Magnetic moments of Hf2Ni2Sn (P42/mnm)

The starting structure is Materials Project mp-510041.

Method
VASP relaxed the atoms and the lattice in PBE, with PBE PAW potentials (Ni_pv, Sn_d, Hf_pv), a 520 eV cutoff, Gaussian smearing of 0.1 eV and 4×4×4 k-points along the computed cell's own vectors. The spins are collinear and spin–orbit coupling is left out, so no moment has an orbital part. An atom's moment is the part within a sphere round it, so the atoms' moments needn't add up to the cell's.

Computing times, on virtual CPUs of a shared server
Method | k-points | Work | Runs | Total CPU time
PBE (VASP) | 4×4×4 | 1 cell of 20 atoms, relaxed | 5 | 5.4 h
A total includes any relaxation, mostly from another method's geometry, and further runs for band edges, spin states, other properties or references, whose cells and meshes can differ.

The PBE formation energy is against the pure elements, each relaxed by the same method, and has no fitted corrections. In a test on known compounds, such values lay typically 0.05 eV per atom from measured enthalpies, and over 0.18 in one case of ten. It doesn't show whether the crystal is stable against other compounds.

Results
Property | Method and value
Net spin moment of the 20-atom cell | PBE gives 0.00 μB
Formation energy | PBE gives −0.576 eV/atom
Volume | PBE gives 16.87 Å³ per atom

In PBE the state given has no atom with a moment of 0.1 μB or more, and no gap or one of under 0.1 eV. Its spins started with sizes of 1.5 μB on Ni. The crystal was first relaxed from a start with parallel spins, and two other patterns of signs were then tried at that geometry. Both ended with much the same moments as the first. An order that wasn't tried may lie lower. The relaxation kept the symmetry of the atoms and their starting spins. Any distortions of under 0.02 Å were then averaged out.

Structure
The crystal is tetragonal, P42/mnm (No. 136), with a = 7.070 Å, c = 6.748 Å. These and the sites are of the conventional cell, and the computed one has 20 atoms.

Element | Site | Position | Spin moment in PBE (μB)
Ni | 8j | 0.3731, 0.3731, 0.2830 | 0.00
Sn | 4d | 0, 1/2, 1/4 | 0.00
Hf | 4f | 0.1796, 0.1796, 0 | 0.00
Hf | 4g | 0.3473, 0.6527, 0 | 0.00

Experiment
The measured lattice constant a is 7.031 Å (Zumdick et al., 1998), while PBE gives 7.070 Å. The measured lattice constant c is 6.761 Å (Zumdick et al., 1998), while PBE gives 6.748 Å.